LuNbSi (P4/nmm)

LuNbSi was derived from YNbSi (P4/nmm) by replacing Y by Lu.

PBEsol: plane-wave DFT, gave the structure
HSE06: hybrid DFT, relaxed for itself
PET-OMat-S: machine-learned potential, relaxed for itself
r2SCAN: meta-GGA DFT, relaxed for itself

Computing times, on virtual CPUs of a shared AMD EPYC server
Method | k-points | One run
PBEsol | 9×9×5 | 29 s on 1 CPU
r2SCAN | 9×9×5 | 20 s on 1 CPU
HISS | 7×7×4 | 2.3 min on 2 CPUs
HSE06 | 7×7×4 | 80 s on 8 CPUs
PET-OMat-S | n/a | under 1 s on 1 CPU
PBEsol+DMFT (w2dynamics) | 10×10×6 | not given
One run is the wall time to compute the 6-atom cell from scratch, at fixed geometry with those k-points, plus any analysis of its bands, orbitals and charges, which differs between methods. DMFT's k-points and times are for primitive cells, which can have fewer atoms, and one run covers its bands and all the iterations of its loop.

HSE06 tends to make a metal's bands too wide and its moments too large, so a GGA is often nearer to measurement. The density of states is a broadened average over interpolated bands, and can be 20% or more from the value at the Fermi level itself.

Tetragonal, P4/nmm (No. 129, origin choice 1), with a = 3.916 Å, c = 7.494 Å
Si 2c (0, 1/2, 0.250)
Lu 2c (1/2, 0, 0.355)
Nb 2a (0, 0, 0)

Property | Method and value
Formation energy (eV/atom) | PBEsol gives −0.664, HSE06 gives −0.715, PET-OMat-S gives −0.632, r2SCAN gives −0.689
Volume per atom (Å³) | PBEsol gives 19.15, HSE06 gives 19.82, PET-OMat-S gives 19.97, r2SCAN gives 19.69
Bulk modulus (GPa) | PET-OMat-S gives 108
Density of states at E_F (states/eV per atom) | PBEsol gives 0.93, HSE06 gives 0.82, r2SCAN gives 0.90
Highest phonon at Γ (cm⁻¹) | PBEsol gives 325, HSE06 gives 327, PET-OMat-S gives 309, r2SCAN gives 318

It has no band gap in PBEsol, and the states at the Fermi level are mainly Lu d and Nb d. It has none in HISS or HSE06 either. Dynamical mean-field theory (PBEsol+DMFT in w2dynamics; U = 3 eV and J = 0.48 eV on Nb d; no 4f states) describes the paramagnet at 600 K. Such results depend on U and J. The paramagnet is a Fermi liquid. It has a mass enhancement of 1.0 and no large unscreened d moment.

At 0 K, PBEsol finds no imaginary vibration at the zone centre, though r2SCAN finds it unstable against strain.